Relaxed structures: BeO

In BeO, a fraction x of the O atoms was replaced by S. Every composition used one cell of 8 atoms with 4 of these sites, and the atoms and the lattice relaxed.

BeO (P42/mnm), relaxed in PBEsol+D3 (GPAW):
{"group": "P4_2/mnm", "cell": {"a": 4.617, "c": 2.696}, "sites": [["Be", "4f", 0.1732, 0.1732, 0], ["O", "4g", 0.1889, 0.8111, 0]]}

Be4SO3 (Amm2), relaxed in PBEsol (our DFT code):
{"group": "Amm2", "cell": {"a": 2.894, "b": 6.658, "c": 7.336}, "sites": [["Be", "2b", 0.5, 0, 0.3678], ["Be", "2b", 0.5, 0, 0.677], ["Be", "4d", 0, 0.1906, 0.9736], ["O", "2a", 0, 0, 0.8034], ["O", "4e", 0.5, 0.1859, 0.5053], ["S", "2a", 0, 0, 0.1941]]}

Be4SO3 (Amm2), relaxed in r2SCAN+rVV10 (our DFT code):
{"group": "Amm2", "cell": {"a": 2.892, "b": 6.665, "c": 7.337}, "sites": [["Be", "2b", 0.5, 0, 0.3679], ["Be", "2b", 0.5, 0, 0.677], ["Be", "4d", 0, 0.1905, 0.9745], ["O", "2a", 0, 0, 0.803], ["O", "4e", 0.5, 0.1856, 0.5045], ["S", "2a", 0, 0, 0.1941]]}

Be4S3O (Amm2), unstable to distortion according to a learned potential, relaxed in HSE06 (our DFT code):
{"group": "Amm2", "cell": {"a": 3.271, "b": 8.103, "c": 7.692}, "sites": [["Be", "2b", 0.5, 0, 0.3354], ["Be", "2b", 0.5, 0, 0.7069], ["Be", "4d", 0, 0.1506, 0.9719], ["O", "2a", 0, 0, 0.8163], ["S", "2a", 0, 0, 0.1868], ["S", "4e", 0.5, 0.1963, 0.5054]]}

Be4S3O (Amm2), unstable to distortion according to a learned potential, relaxed in PBEsol (our DFT code):
{"group": "Amm2", "cell": {"a": 3.266, "b": 8.092, "c": 7.66}, "sites": [["Be", "2b", 0.5, 0, 0.3361], ["Be", "2b", 0.5, 0, 0.707], ["Be", "4d", 0, 0.1509, 0.9715], ["O", "2a", 0, 0, 0.8147], ["S", "2a", 0, 0, 0.1871], ["S", "4e", 0.5, 0.1966, 0.5061]]}

Be4S3O (Amm2), unstable to distortion according to a learned potential, relaxed in r2SCAN (our DFT code):
{"group": "Amm2", "cell": {"a": 3.283, "b": 8.134, "c": 7.701}, "sites": [["Be", "2b", 0.5, 0, 0.3357], ["Be", "2b", 0.5, 0, 0.706], ["Be", "4d", 0, 0.1506, 0.9722], ["O", "2a", 0, 0, 0.8162], ["S", "2a", 0, 0, 0.1871], ["S", "4e", 0.5, 0.1966, 0.5053]]}

Be4S3O (Amm2), unstable to distortion according to a learned potential, relaxed in r2SCAN+rVV10 (our DFT code):
{"group": "Amm2", "cell": {"a": 3.277, "b": 8.122, "c": 7.675}, "sites": [["Be", "2b", 0.5, 0, 0.336], ["Be", "2b", 0.5, 0, 0.7061], ["Be", "4d", 0, 0.1507, 0.9718], ["O", "2a", 0, 0, 0.8155], ["S", "2a", 0, 0, 0.1873], ["S", "4e", 0.5, 0.1969, 0.5057]]}

BeS (P42/mnm), relaxed in r2SCAN+rVV10 (our DFT code):
{"group": "P4_2/mnm", "cell": {"a": 5.891, "c": 3.456}, "sites": [["Be", "4f", 0.1688, 0.1688, 0], ["S", "4g", 0.1917, 0.8083, 0]]}
